Computed properties of SbGa3P4 (R3m)

SbGa3P4 was modelled from InGa3P4 (R3m; itself made from GaP by substitution) by replacing In by Sb.

Method
Structure relaxed by PBEsol in the program VASP. Relaxed separately: the machine-learned potential SevenNet-0.

Computing times, on virtual CPUs of a shared server
Method | k-points | One run
PBEsol (VASP) | 11×11×11 | 2.8 min on 4 CPUs
LAK (VASP) | 11×11×11 | 7 min on 6 CPUs
SevenNet-0 | n/a | under 1 s on 1 CPU
One run is the wall time to compute the 8-atom cell from scratch, at fixed geometry with those k-points, plus any analysis of its bands, orbitals and charges, which differs between methods.

A machine-learned potential finds that this structure, once disturbed, distorts and gains at least 71 meV per atom. The density of states is a broadened average over interpolated bands, and can be 20% or more from the value at the Fermi level itself. The formation energy's elemental references include orthorhombic P.

Properties
Property | Method and value
Formation energy (eV/atom) | PBEsol gives −0.126, SevenNet-0 gives −0.247
Volume per atom (Å³) | PBEsol gives 22.18, SevenNet-0 gives 22.57
Density of states at E_F (states/eV per atom) | PBEsol gives 0.34

It has no band gap in PBEsol.

Stability
At 0 K, SevenNet-0 finds a vibration that is very soft or unstable.

Structure
The crystal is trigonal (R3m). Its primitive cell in POSCAR format:
SbGa3P4
1.0
-3.8388 0 0
1.9194 -3.3245 0
1.9194 1.1082 13.9048
P Ga Sb
4 3 1
Direct
0.8683 0.9342 0.8024
0.3842 0.1921 0.5762
0.8998 0.4499 0.3497
0.3523 0.6762 0.0285
0.9832 0.9916 0.9747
0.499 0.2495 0.7484
0.015 0.5075 0.5225
0.4983 0.7492 0.2475